Triclinic InPS2Se2 from first principles

The starting structure is a calculated one from the Open Quantum Materials Database.

Method
PBEsol: plane-wave DFT (our DFT code), gave the structure
G0W0@r2SCAN: many-body GW (VASP), at the PBEsol geometry
PET-OMat-S: machine-learned potential, relaxed for itself

Computing times, on virtual CPUs of a shared AMD EPYC server
Method | k-points | One run
PBEsol (our DFT code) | 6×6×6 | 1.8 min on 1 CPU
r2SCAN (our DFT code) | 6×6×6 | 90 s on 1 CPU
TASK (GPAW) | 6×6×6 | not given
DD-r2SCANH (our DFT code) | 3×3×3 | 83 s on 1 CPU
HSE06 (our DFT code) | 3×3×3 | 82 s on 1 CPU
HSE06 (VASP) | 3×3×3 | not given
G0W0@r2SCAN (VASP) | 4×4×6 | not given
evGW0@r2SCAN (VASP) | 3×3×4 | not given
RPA@r2SCAN (VASP) | n/a | not given
PET-OMat-S | n/a | under 1 s on 1 CPU
One run is the wall time to compute the 6-atom cell from scratch, at fixed geometry with those k-points, plus any analysis of its bands, orbitals and charges, which differs between methods. One run of DD-r2SCANH (our DFT code) leaves out the run for its permittivity. Semilocal runs correct the energies, forces and stresses of HSE06 (our DFT code) and HSE06 (VASP) for a coarse k-mesh, and a single run's time leaves them out. The RPA's time for a cell covers about twenty starts of its program, on the primitive cell and several k-meshes, which count as one run.

The G0W0@r2SCAN gap is rough, as its basis and k-mesh aren't fully converged. The formation energy's elemental references include orthorhombic P and the S8 molecule.

Properties
Band gap (eV): PBEsol gives 1.79, G0W0@r2SCAN gives 3.09
Formation energy (eV/atom): PBEsol gives −0.315, PET-OMat-S gives −0.326
Volume per atom (Å³): PBEsol gives 25.61, PET-OMat-S gives 28.38
Mean static permittivity: PBEsol gives 10.7
Bulk modulus (GPa): PBEsol gives 20, PET-OMat-S gives 13

In PBEsol the gap is indirect; the valence edge is mainly Se p and S p; the conduction edge is mainly Se p, P s and S p. The self-consistent evGW0@r2SCAN in the program VASP gives a band gap of 3.27 eV. The cohesive energies that follow leave out zero-point motion and spin-orbit coupling. Auxiliary-field quantum Monte Carlo (AFQMC, in our DFT code with VASP) gives a cohesive energy of 3.30 ± 0.09 eV/atom at the PBEsol geometry, while PBEsol gives 3.54, r2SCAN gives 3.21, Hartree-Fock gives 1.53 and the RPA on Hartree-Fock's orbitals gives 2.86.

Stability
At 0 K, PBEsol finds no imaginary vibration at the zone centre. The RPA's numerical error is about 5 meV per atom in a crystal with a clear gap and 15 in one without, or at times three times that, so it doesn't resolve smaller differences. In RPA@r2SCAN (VASP), at the PBEsol geometry and so with some strain energy, this crystal's formation energy from the elements is −0.443 eV/atom.

Structure
The crystal is triclinic (P1). Its primitive cell in POSCAR format:
InPS2Se2
1.0
5.7847 -0.0099 -0.0073
-0.0149 5.7727 -0.0359
-2.7947 -2.7772 4.6219
P S Se In
1 2 2 1
Direct
0.763 0.2481 0.5
0.1091 0.1716 0.7388
0.8396 0.3731 0.2683
0.4366 0.8656 0.2402
0.6218 0.5632 0.7525
0.9981 0 0.0002

In has 2 S at 2.51 and 2 Se at 2.61 Å; P has 2 S at 2.05 to 2.06 and 2 Se at 2.22 Å.